Crystal record: CuAl2Se4 (R-3m)

This crystal was modelled from MgAl2Se4 (R-3m) by replacing Mg by Cu.

Method
VASP relaxed the cell in r2SCAN+D3(BJ), with PBE PAW potentials (Al, Cu, Se), a 500 eV cutoff, Gaussian smearing of 0.1 eV. That geometry also served for the hybrid HSE06+D3(BJ) (VASP). A copy was also relaxed with rev-vdW-DF2 (VASP).

Computing times, on virtual CPUs of a shared Intel Xeon server
Method | k-points | One run
r2SCAN+D3(BJ) (VASP) | 10×10×10 | 5.4 min on 6 CPUs
rev-vdW-DF2 (VASP) | 10×10×10 | 3.1 min on 4 CPUs
r2SCAN+rVV10 (VASP) | 10×10×10 | 13 min on 4 CPUs
MS1 (VASP) | 10×10×10 | 14 min on 2 CPUs
HSE06+D3(BJ) (VASP) | 10×10×10 | 1.8 h on 16 CPUs
One run is the wall time to compute the 7-atom cell from scratch, at fixed geometry with those k-points, plus any analysis of its bands, orbitals and charges, which differs between methods. HSE06+D3(BJ) (VASP) takes its exact exchange from every second k-point along each axis.

HSE06+D3(BJ) tends to make a metal's bands too wide and its moments too large, so a GGA is often nearer to measurement. The density of states is a broadened average over interpolated bands, and can be 20% or more from the value at the Fermi level itself.

Structure
{"space_group": "R-3m (No. 166, hexagonal axes)", "abc_angstrom": [3.765, 3.765, 38.476], "angles": [90, 90, 120], "sites": [["Cu", "3a", 0, 0, 0], ["Al", "6c", 0, 0, 0.2389], ["Se", "6c", 0, 0, 0.1231], ["Se", "6c", 0, 0, 0.2991]]}

Properties
Method | Formation energy (eV/atom) | Volume per atom (Å³) | Density of states at E_F (states/eV per atom)
r2SCAN+D3(BJ) | −0.703 | 22.49 | 0.34
HSE06+D3(BJ) | n/a | n/a | 0.23
rev-vdW-DF2 | −0.611 | 22.90 | 0.33

It has no band gap in r2SCAN+D3(BJ), and the states at the Fermi level are mainly Se p and Cu d. It has none in HSE06+D3(BJ) either. With 13×13×13 k-points in place of 10×10×10, r2SCAN+D3(BJ) gives a density of states at E_F of 0.31 states/eV per atom.